Relaxed structures: Nb2Mo3

One point defect at a time was put into Nb2Mo3: Mo vacancy (site 2 of 4); Mo vacancy (site 4 of 4); H interstitial. The perfect cell has 40 atoms. Its lattice was held, and the atoms relaxed.

Nb2Mo3 (P4/mmm), relaxed in PBEsol:
{"group": "P4/mmm", "cell": {"a": 3.181, "c": 15.937}, "sites": [["Mo", "1a", 0, 0, 0], ["Mo", "1d", 0.5, 0.5, 0.5], ["Mo", "2h", 0.5, 0.5, 0.0967], ["Mo", "2h", 0.5, 0.5, 0.2982], ["Nb", "2g", 0, 0, 0.1984], ["Nb", "2g", 0, 0, 0.3993]]}

A neutral Mo vacancy (site 2 of 4) in Nb2Mo3 (P4/mmm), 40-atom cell, relaxed in r2SCAN:
{"group": "I4/mmm", "cell": {"a": 6.408, "c": 32.123}, "sites": [["Mo", "2a", 0, 0, 0], ["Mo", "4c", 0, 0.5, 0], ["Mo", "4e", 0, 0, 0.1006], ["Mo", "4e", 0, 0, 0.2019], ["Mo", "4e", 0, 0, 0.2985], ["Mo", "4e", 0, 0, 0.3991], ["Mo", "8f", 0.25, 0.25, 0.25], ["Mo", "8g", 0, 0.5, 0.1003], ["Mo", "8g", 0, 0.5, 0.2017], ["Nb", "16m", 0.2489, 0.2489, 0.4502], ["Nb", "16m", 0.2499, 0.2499, 0.1503]]}

A neutral Mo vacancy (site 2 of 4) in Nb2Mo3 (P4/mmm), 40-atom cell, relaxed in PBEsol:
{"group": "I4/mmm", "cell": {"a": 6.362, "c": 31.875}, "sites": [["Mo", "2a", 0, 0, 0], ["Mo", "4c", 0, 0.5, 0], ["Mo", "4e", 0, 0, 0.1005], ["Mo", "4e", 0, 0, 0.2018], ["Mo", "4e", 0, 0, 0.2986], ["Mo", "4e", 0, 0, 0.3991], ["Mo", "8f", 0.25, 0.25, 0.25], ["Mo", "8g", 0, 0.5, 0.1002], ["Mo", "8g", 0, 0.5, 0.2016], ["Nb", "16m", 0.2486, 0.2486, 0.4503], ["Nb", "16m", 0.2499, 0.2499, 0.1503]]}

A neutral Mo vacancy (site 4 of 4) in Nb2Mo3 (P4/mmm), 40-atom cell, relaxed in r2SCAN:
{"group": "I4mm", "cell": {"a": 6.408, "c": 32.123}, "sites": [["Mo", "2a", 0, 0, 0.1011], ["Mo", "2a", 0, 0, 0.2021], ["Mo", "2a", 0, 0, 0.2979], ["Mo", "2a", 0, 0, 0.4999], ["Mo", "2a", 0, 0, 0.6006], ["Mo", "2a", 0, 0, 0.7019], ["Mo", "2a", 0, 0, 0.7986], ["Mo", "2a", 0, 0, 0.899], ["Mo", "2a", 0, 0, 0.9998], ["Mo", "4b", 0, 0.5, 0.1008], ["Mo", "4b", 0, 0.5, 0.2018], ["Mo", "4b", 0, 0.5, 0.2987], ["Mo", "4b", 0, 0.5, 0.3989], ["Mo", "4b", 0, 0.5, 0.4992], ["Mo", "8c", 0.2498, 0.2498, 0.7503], ["Nb", "8c", 0.2481, 0.2481, 0.35], ["Nb", "8c", 0.2489, 0.2489, 0.4492], ["Nb", "8c", 0.2498, 0.2498, 0.0499], ["Nb", "8c", 0.2499, 0.2499, 0.6509]]}

A neutral Mo vacancy (site 4 of 4) in Nb2Mo3 (P4/mmm), 40-atom cell, relaxed in PBEsol:
{"group": "I4mm", "cell": {"a": 6.362, "c": 31.875}, "sites": [["Mo", "2a", 0, 0, 0.1011], ["Mo", "2a", 0, 0, 0.2019], ["Mo", "2a", 0, 0, 0.2981], ["Mo", "2a", 0, 0, 0.5], ["Mo", "2a", 0, 0, 0.6006], ["Mo", "2a", 0, 0, 0.7018], ["Mo", "2a", 0, 0, 0.7988], ["Mo", "2a", 0, 0, 0.8991], ["Mo", "2a", 0, 0, 0.9996], ["Mo", "4b", 0, 0.5, 0.1008], ["Mo", "4b", 0, 0.5, 0.2017], ["Mo", "4b", 0, 0.5, 0.2988], ["Mo", "4b", 0, 0.5, 0.399], ["Mo", "4b", 0, 0.5, 0.4992], ["Mo", "8c", 0.2499, 0.2499, 0.7504], ["Nb", "8c", 0.248, 0.248, 0.35], ["Nb", "8c", 0.2486, 0.2486, 0.4492], ["Nb", "8c", 0.2498, 0.2498, 0.0499], ["Nb", "8c", 0.2499, 0.2499, 0.6509]]}

A neutral H interstitial in Nb2Mo3 (P4/mmm), 40-atom cell, relaxed in r2SCAN:
41
Lattice="0 6.4081 0 -6.4081 0 0 3.204 3.204 16.0614" pbc="T T T"
Mo -3.204 3.204 0.007
Mo 0 3.204 0.007
Mo -3.204 6.408 0.004
Mo 0 6.408 0.004
Mo -4.806 1.602 1.548
Mo -1.602 1.602 1.549
Mo -4.806 4.805 1.549
Mo -1.602 4.806 1.551
Nb -3.204 3.204 3.184
Nb 0 3.204 3.184
Nb -3.204 6.408 3.181
Nb 0 6.408 3.181
Mo -4.806 1.599 4.778
Mo -1.602 1.603 4.78
Mo -4.806 4.803 4.779
Mo -1.602 4.805 4.782
Nb -3.202 3.206 6.404
Nb -0.002 3.206 6.404
Nb -3.2 6.405 6.397
Nb -0.004 6.405 6.397
Mo -4.806 1.589 7.961
Mo -1.602 1.614 8.027
Mo -4.806 4.82 8.023
Mo -1.602 4.826 8.022
H 1.602 2.215 9.649
Nb -3.17 3.249 9.648
Nb -0.034 3.249 9.648
Nb -3.195 6.417 9.648
Nb -0.009 6.417 9.648
Mo -1.602 4.827 11.283
Mo 1.602 4.82 11.282
Mo -1.602 8.023 11.278
Mo 1.602 7.999 11.342
Nb -3.202 3.208 12.883
Nb -0.002 3.208 12.883
Nb -3.2 6.406 12.89
Nb -0.004 6.406 12.89
Mo -1.602 4.806 14.521
Mo 1.602 4.804 14.521
Mo -1.602 8.011 14.52
Mo 1.602 8.008 14.523

A neutral H interstitial in Nb2Mo3 (P4/mmm), 40-atom cell, relaxed in PBEsol:
41
Lattice="0 6.3617 0 -6.3617 0 0 3.1808 3.1808 15.9373" pbc="T T T"
Mo -3.181 3.181 0.007
Mo 0 3.181 0.007
Mo -3.181 6.362 0.004
Mo 0 6.362 0.004
Mo -4.771 1.591 1.54
Mo -1.59 1.591 1.542
Mo -4.771 4.771 1.542
Mo -1.59 4.772 1.544
Nb -3.181 3.18 3.159
Nb 0 3.18 3.159
Nb -3.181 6.362 3.156
Nb 0 6.362 3.156
Mo -4.771 1.587 4.742
Mo -1.59 1.591 4.744
Mo -4.771 4.768 4.743
Mo -1.59 4.77 4.746
Nb -3.176 6.358 6.348
Nb -0.005 6.358 6.348
Nb -3.179 3.183 6.355
Nb -0.002 3.183 6.355
Mo -4.771 1.575 7.895
Mo -1.59 1.602 7.964
Mo -4.771 4.784 7.96
Mo -1.59 4.792 7.958
H 1.59 2.202 9.574
Nb -3.145 3.226 9.572
Nb -0.036 3.226 9.572
Nb -3.173 6.372 9.572
Nb -0.008 6.372 9.572
Mo -1.59 4.793 11.196
Mo 1.59 4.784 11.194
Mo -1.59 7.964 11.19
Mo 1.59 7.939 11.258
Nb -3.179 3.185 12.784
Nb -0.002 3.185 12.784
Nb -3.176 6.359 12.791
Nb -0.005 6.359 12.791
Mo -1.59 4.771 14.404
Mo 1.59 4.769 14.405
Mo 1.59 7.95 14.406
Mo -1.59 7.953 14.404
